Relaxed structures: Sc5GaTe4

Films of Sc5GaTe4 were cut with (100) or (110) faces. Each has the bulk's composition, and bare surfaces. Indices refer to the conventional cell of the ordered crystal (I4/m). The in-plane lattice was held at the bulk's, and all atoms relaxed.

The (100) surface of Sc5GaTe4 (I4/m), 9.1 Å film, relaxed in r2SCAN:
20
Lattice="5.8054 0 0 0 9.2445 0 0 0 21.6257" pbc="T T F"
Te 0 0.788 6.452
Sc 2.903 0.711 6.986
Te 2.903 7.254 7.527
Sc 0 7.278 7.757
Ga 0 4.669 8.433
Sc 2.903 4.639 8.627
Sc 0 2.096 9.18
Te 2.903 1.855 9.53
Te 0 8.413 10.314
Sc 2.903 8.341 10.545
Sc 0 5.525 11.081
Te 2.903 5.454 11.312
Te 0 2.767 12.095
Sc 2.903 2.526 12.446
Sc 0 9.228 12.999
Ga 2.903 9.198 13.193
Sc 2.903 6.589 13.869
Te 0 6.612 14.098
Sc 0 3.911 14.64
Te 2.903 3.834 15.174

The (100) surface of Sc5GaTe4 (I4/m), 9.1 Å film, relaxed in PBEsol:
20
Lattice="5.7318 0 0 0 9.1005 0 0 0 21.6257" pbc="T T F"
Te 0 0.801 6.503
Sc 2.866 0.709 7.056
Te 2.866 7.118 7.562
Sc 0 7.214 7.81
Ga 0 4.593 8.477
Sc 2.866 4.53 8.646
Sc 0 2.009 9.218
Te 2.866 1.807 9.589
Te 0 8.31 10.339
Sc 2.866 8.159 10.474
Sc 0 5.492 11.151
Te 2.866 5.341 11.287
Te 0 2.744 12.037
Sc 2.866 2.541 12.408
Sc 0 0.021 12.98
Ga 2.866 9.058 13.148
Sc 2.866 6.437 13.816
Te 0 6.533 14.064
Sc 0 3.841 14.57
Te 2.866 3.749 15.123

The (110) surface of Sc5GaTe4 (I4/m), 12.9 Å film, relaxed in r2SCAN:
20
Lattice="5.8054 0 0 -2.9027 6.5368 0 0 0 24.5496" pbc="T T F"
Te 2.903 1.485 6.267
Sc 0 1.388 6.845
Te 0 4.074 7.582
Sc 2.903 3.967 7.963
Sc 2.903 0.09 8.937
Ga 2.903 6.488 8.997
Sc 0 2.399 10.154
Te 2.903 2.596 10.463
Sc 2.903 5.396 11.441
Te 0 5.158 11.566
Te 0 1.379 12.983
Sc 2.903 1.141 13.109
Te 2.903 3.941 14.087
Sc 0 4.138 14.395
Ga 2.903 0.049 15.553
Sc 2.903 6.447 15.612
Sc 2.903 2.569 16.586
Te 0 2.463 16.967
Sc 0 5.149 17.705
Te 2.903 5.052 18.282

The (110) surface of Sc5GaTe4 (I4/m), 12.9 Å film, relaxed in PBEsol:
20
Lattice="5.7318 0 0 -2.8659 6.435 0 0 0 24.5496" pbc="T T F"
Te 2.866 1.427 6.344
Sc 0 1.376 6.903
Te 0 4.034 7.632
Sc 2.866 3.865 8.009
Sc 2.866 0.097 9.012
Ga 2.866 6.373 9.045
Sc 0 2.379 10.18
Te 2.866 2.571 10.505
Sc 2.866 5.324 11.495
Te 0 5.05 11.57
Te 0 1.385 12.98
Sc 2.866 1.111 13.055
Te 2.866 3.864 14.044
Sc 0 4.056 14.37
Ga 2.866 0.062 15.505
Sc 2.866 6.338 15.538
Sc 2.866 2.57 16.541
Te 0 2.401 16.917
Sc 0 5.059 17.647
Te 2.866 5.008 18.206
